Relaxed structures: Zr2V3N5

A uniaxial stress strained Zr2V3N5 along [0001]. Positive strain is tensile. Indices refer to the conventional cell of the ordered crystal (R-3m). The atoms and the rest of the lattice relaxed, so that the only stress is the imposed one.

Zr2V3N5 (R-3m), -0.75% uniaxial strain along [0001], spin-polarized, relaxed in PBE (VASP):
{"group": "R-3m", "cell": {"a": 3.08, "c": 36.729}, "sites": [["N", "3b", 0, 0, 0.5], ["N", "6c", 0, 0, 0.0916], ["N", "6c", 0, 0, 0.3031], ["V", "3a", 0, 0, 0], ["V", "6c", 0, 0, 0.3947], ["Zr", "6c", 0, 0, 0.2042]]}

Zr2V3N5 (R-3m), -2.25% uniaxial strain along [0001], other dimensions held, spin-polarized, relaxed in PBE (VASP):
{"group": "R-3m", "cell": {"a": 3.073, "c": 36.174}, "sites": [["N", "3b", 0, 0, 0.5], ["N", "6c", 0, 0, 0.0915], ["N", "6c", 0, 0, 0.3032], ["V", "3a", 0, 0, 0], ["V", "6c", 0, 0, 0.3945], ["Zr", "6c", 0, 0, 0.2044]]}
